Relaxed structures: HfIrSb

In HfIrSb, a fraction x of the Hf atoms was replaced by Zr. Every composition used one cell of 12 atoms with 4 of these sites, and the atoms and the lattice relaxed.

HfIrSb (P-42m), relaxed in vdW-DF3-opt2 (Quantum ESPRESSO):
{"group": "P-42m", "cell": {"a": 6.411, "c": 6.238}, "sites": [["Hf", "1c", 0, 0, 0.5], ["Hf", "1d", 0.5, 0.5, 0], ["Hf", "2f", 0, 0.5, 0.5], ["Ir", "4n", 0.2478, 0.2478, 0.7388], ["Sb", "1a", 0, 0, 0], ["Sb", "1b", 0.5, 0.5, 0.5], ["Sb", "2e", 0, 0.5, 0]]}

HfIrSb (P-42m), relaxed in LDA (VASP):
{"group": "P-42m", "cell": {"a": 6.343, "c": 6.173}, "sites": [["Hf", "1c", 0, 0, 0.5], ["Hf", "1d", 0.5, 0.5, 0], ["Hf", "2f", 0, 0.5, 0.5], ["Ir", "4n", 0.2477, 0.2477, 0.7406], ["Sb", "1a", 0, 0, 0], ["Sb", "1b", 0.5, 0.5, 0.5], ["Sb", "2e", 0, 0.5, 0]]}

HfIrSb (P-42m), relaxed in HSE06 (our DFT code):
{"group": "P-42m", "cell": {"a": 6.396, "c": 6.211}, "sites": [["Hf", "1c", 0, 0, 0.5], ["Hf", "1d", 0.5, 0.5, 0], ["Hf", "2f", 0, 0.5, 0.5], ["Ir", "4n", 0.2468, 0.2468, 0.7449], ["Sb", "1a", 0, 0, 0], ["Sb", "1b", 0.5, 0.5, 0.5], ["Sb", "2e", 0, 0.5, 0]]}

HfIrSb (P-42m), relaxed in HSE12s+SOC (our DFT code):
{"group": "P-42m", "cell": {"a": 6.386, "c": 6.199}, "sites": [["Hf", "1c", 0, 0, 0.5], ["Hf", "1d", 0.5, 0.5, 0], ["Hf", "2f", 0, 0.5, 0.5], ["Ir", "4n", 0.2467, 0.2467, 0.7459], ["Sb", "1a", 0, 0, 0], ["Sb", "1b", 0.5, 0.5, 0.5], ["Sb", "2e", 0, 0.5, 0]]}

Hf3ZrIr4Sb4 (P-42m), relaxed in PBEsol (our DFT code):
{"group": "P-42m", "cell": {"a": 6.39, "c": 6.206}, "sites": [["Hf", "1d", 0.5, 0.5, 0], ["Hf", "2f", 0, 0.5, 0.5], ["Ir", "4n", 0.2483, 0.2483, 0.7418], ["Sb", "1a", 0, 0, 0], ["Sb", "1b", 0.5, 0.5, 0.5], ["Sb", "2e", 0, 0.5, 0], ["Zr", "1c", 0, 0, 0.5]]}

Hf3ZrIr4Sb4 (P-42m), relaxed in vdW-DF3-opt2 (Quantum ESPRESSO):
{"group": "P-42m", "cell": {"a": 6.424, "c": 6.238}, "sites": [["Hf", "1d", 0.5, 0.5, 0], ["Hf", "2f", 0, 0.5, 0.5], ["Ir", "4n", 0.2486, 0.2486, 0.7395], ["Sb", "1a", 0, 0, 0], ["Sb", "1b", 0.5, 0.5, 0.5], ["Sb", "2e", 0, 0.5, 0], ["Zr", "1c", 0, 0, 0.5]]}

Hf3ZrIr4Sb4 (P-42m), relaxed in LDA (VASP):
{"group": "P-42m", "cell": {"a": 6.355, "c": 6.173}, "sites": [["Hf", "1d", 0.5, 0.5, 0], ["Hf", "2f", 0, 0.5, 0.5], ["Ir", "4n", 0.2487, 0.2487, 0.7414], ["Sb", "1a", 0, 0, 0], ["Sb", "1b", 0.5, 0.5, 0.5], ["Sb", "2e", 0, 0.5, 0], ["Zr", "1c", 0, 0, 0.5]]}

Hf3ZrIr4Sb4 (P-42m), relaxed in HSE06 (our DFT code):
{"group": "P-42m", "cell": {"a": 6.403, "c": 6.215}, "sites": [["Hf", "1d", 0.5, 0.5, 0], ["Hf", "2f", 0, 0.5, 0.5], ["Ir", "4n", 0.2472, 0.2472, 0.7448], ["Sb", "1a", 0, 0, 0], ["Sb", "1b", 0.5, 0.5, 0.5], ["Sb", "2e", 0, 0.5, 0], ["Zr", "1c", 0, 0, 0.5]]}

Hf3ZrIr4Sb4 (P-42m), relaxed in HSE12s+SOC (our DFT code):
{"group": "P-42m", "cell": {"a": 6.394, "c": 6.202}, "sites": [["Hf", "1d", 0.5, 0.5, 0], ["Hf", "2f", 0, 0.5, 0.5], ["Ir", "4n", 0.2471, 0.2471, 0.7459], ["Sb", "1a", 0, 0, 0], ["Sb", "1b", 0.5, 0.5, 0.5], ["Sb", "2e", 0, 0.5, 0], ["Zr", "1c", 0, 0, 0.5]]}

HfZrIr2Sb2 (P-42m), relaxed in PBEsol (our DFT code):
{"group": "P-42m", "cell": {"a": 6.393, "c": 6.215}, "sites": [["Hf", "2f", 0, 0.5, 0.5], ["Ir", "4n", 0.2471, 0.2471, 0.7415], ["Sb", "1a", 0, 0, 0], ["Sb", "1b", 0.5, 0.5, 0.5], ["Sb", "2e", 0, 0.5, 0], ["Zr", "1c", 0, 0, 0.5], ["Zr", "1d", 0.5, 0.5, 0]]}

HfZrIr2Sb2 (P-42m), relaxed in vdW-DF3-opt2 (Quantum ESPRESSO):
{"group": "P-42m", "cell": {"a": 6.429, "c": 6.251}, "sites": [["Hf", "2f", 0, 0.5, 0.5], ["Ir", "4n", 0.2472, 0.2472, 0.7389], ["Sb", "1a", 0, 0, 0], ["Sb", "1b", 0.5, 0.5, 0.5], ["Sb", "2e", 0, 0.5, 0], ["Zr", "1c", 0, 0, 0.5], ["Zr", "1d", 0.5, 0.5, 0]]}

HfZrIr2Sb2 (P-42m), relaxed in LDA (VASP):
{"group": "P-42m", "cell": {"a": 6.361, "c": 6.186}, "sites": [["Hf", "2f", 0, 0.5, 0.5], ["Ir", "4n", 0.2472, 0.2472, 0.7407], ["Sb", "1a", 0, 0, 0], ["Sb", "1b", 0.5, 0.5, 0.5], ["Sb", "2e", 0, 0.5, 0], ["Zr", "1c", 0, 0, 0.5], ["Zr", "1d", 0.5, 0.5, 0]]}

HfZrIr2Sb2 (P-42m), relaxed in HSE06 (our DFT code):
{"group": "P-42m", "cell": {"a": 6.405, "c": 6.222}, "sites": [["Hf", "2f", 0, 0.5, 0.5], ["Ir", "4n", 0.2466, 0.2466, 0.7445], ["Sb", "1a", 0, 0, 0], ["Sb", "1b", 0.5, 0.5, 0.5], ["Sb", "2e", 0, 0.5, 0], ["Zr", "1c", 0, 0, 0.5], ["Zr", "1d", 0.5, 0.5, 0]]}

HfZrIr2Sb2 (P-42m), relaxed in HSE12s+SOC (our DFT code):
{"group": "P-42m", "cell": {"a": 6.397, "c": 6.209}, "sites": [["Hf", "2f", 0, 0.5, 0.5], ["Ir", "4n", 0.2466, 0.2466, 0.7455], ["Sb", "1a", 0, 0, 0], ["Sb", "1b", 0.5, 0.5, 0.5], ["Sb", "2e", 0, 0.5, 0], ["Zr", "1c", 0, 0, 0.5], ["Zr", "1d", 0.5, 0.5, 0]]}

HfZr3Ir4Sb4 (P-42m), relaxed in PBEsol (our DFT code):
{"group": "P-42m", "cell": {"a": 6.398, "c": 6.218}, "sites": [["Hf", "1c", 0, 0, 0.5], ["Ir", "4n", 0.246, 0.246, 0.7425], ["Sb", "1a", 0, 0, 0], ["Sb", "1b", 0.5, 0.5, 0.5], ["Sb", "2e", 0, 0.5, 0], ["Zr", "1d", 0.5, 0.5, 0], ["Zr", "2f", 0, 0.5, 0.5]]}

HfZr3Ir4Sb4 (P-42m), relaxed in vdW-DF3-opt2 (Quantum ESPRESSO):
{"group": "P-42m", "cell": {"a": 6.437, "c": 6.256}, "sites": [["Hf", "1c", 0, 0, 0.5], ["Ir", "4n", 0.2457, 0.2457, 0.74], ["Sb", "1a", 0, 0, 0], ["Sb", "1b", 0.5, 0.5, 0.5], ["Sb", "2e", 0, 0.5, 0], ["Zr", "1d", 0.5, 0.5, 0], ["Zr", "2f", 0, 0.5, 0.5]]}

HfZr3Ir4Sb4 (P-42m), relaxed in LDA (VASP):
{"group": "P-42m", "cell": {"a": 6.369, "c": 6.19}, "sites": [["Hf", "1c", 0, 0, 0.5], ["Ir", "4n", 0.2456, 0.2456, 0.7419], ["Sb", "1a", 0, 0, 0], ["Sb", "1b", 0.5, 0.5, 0.5], ["Sb", "2e", 0, 0.5, 0], ["Zr", "1d", 0.5, 0.5, 0], ["Zr", "2f", 0, 0.5, 0.5]]}

HfZr3Ir4Sb4 (P-42m), relaxed in HSE06 (our DFT code):
{"group": "P-42m", "cell": {"a": 6.41, "c": 6.22}, "sites": [["Hf", "1c", 0, 0, 0.5], ["Ir", "4n", 0.2456, 0.2456, 0.7455], ["Sb", "1a", 0, 0, 0], ["Sb", "1b", 0.5, 0.5, 0.5], ["Sb", "2e", 0, 0.5, 0], ["Zr", "1d", 0.5, 0.5, 0], ["Zr", "2f", 0, 0.5, 0.5]]}

HfZr3Ir4Sb4 (P-42m), relaxed in HSE12s+SOC (our DFT code):
{"group": "P-42m", "cell": {"a": 6.402, "c": 6.208}, "sites": [["Hf", "1c", 0, 0, 0.5], ["Ir", "4n", 0.2456, 0.2456, 0.7465], ["Sb", "1a", 0, 0, 0], ["Sb", "1b", 0.5, 0.5, 0.5], ["Sb", "2e", 0, 0.5, 0], ["Zr", "1d", 0.5, 0.5, 0], ["Zr", "2f", 0, 0.5, 0.5]]}

ZrIrSb (P-42m), relaxed in PBEsol (our DFT code):
{"group": "P-42m", "cell": {"a": 6.408, "c": 6.217}, "sites": [["Ir", "4n", 0.2466, 0.2466, 0.7428], ["Sb", "1a", 0, 0, 0], ["Sb", "1b", 0.5, 0.5, 0.5], ["Sb", "2e", 0, 0.5, 0], ["Zr", "1c", 0, 0, 0.5], ["Zr", "1d", 0.5, 0.5, 0], ["Zr", "2f", 0, 0.5, 0.5]]}

ZrIrSb (P-42m), relaxed in vdW-DF3-opt2 (Quantum ESPRESSO):
{"group": "P-42m", "cell": {"a": 6.45, "c": 6.254}, "sites": [["Ir", "4n", 0.2466, 0.2466, 0.7406], ["Sb", "1a", 0, 0, 0], ["Sb", "1b", 0.5, 0.5, 0.5], ["Sb", "2e", 0, 0.5, 0], ["Zr", "1c", 0, 0, 0.5], ["Zr", "1d", 0.5, 0.5, 0], ["Zr", "2f", 0, 0.5, 0.5]]}

ZrIrSb (P-42m), relaxed in LDA (VASP):
{"group": "P-42m", "cell": {"a": 6.38, "c": 6.19}, "sites": [["Ir", "4n", 0.2467, 0.2467, 0.7427], ["Sb", "1a", 0, 0, 0], ["Sb", "1b", 0.5, 0.5, 0.5], ["Sb", "2e", 0, 0.5, 0], ["Zr", "1c", 0, 0, 0.5], ["Zr", "1d", 0.5, 0.5, 0], ["Zr", "2f", 0, 0.5, 0.5]]}

ZrIrSb (P-42m), relaxed in HSE06 (our DFT code):
{"group": "P-42m", "cell": {"a": 6.418, "c": 6.223}, "sites": [["Ir", "4n", 0.246, 0.246, 0.7454], ["Sb", "1a", 0, 0, 0], ["Sb", "1b", 0.5, 0.5, 0.5], ["Sb", "2e", 0, 0.5, 0], ["Zr", "1c", 0, 0, 0.5], ["Zr", "1d", 0.5, 0.5, 0], ["Zr", "2f", 0, 0.5, 0.5]]}

ZrIrSb (P-42m), relaxed in HSE12s+SOC (our DFT code):
{"group": "P-42m", "cell": {"a": 6.409, "c": 6.211}, "sites": [["Ir", "4n", 0.246, 0.246, 0.7463], ["Sb", "1a", 0, 0, 0], ["Sb", "1b", 0.5, 0.5, 0.5], ["Sb", "2e", 0, 0.5, 0], ["Zr", "1c", 0, 0, 0.5], ["Zr", "1d", 0.5, 0.5, 0], ["Zr", "2f", 0, 0.5, 0.5]]}
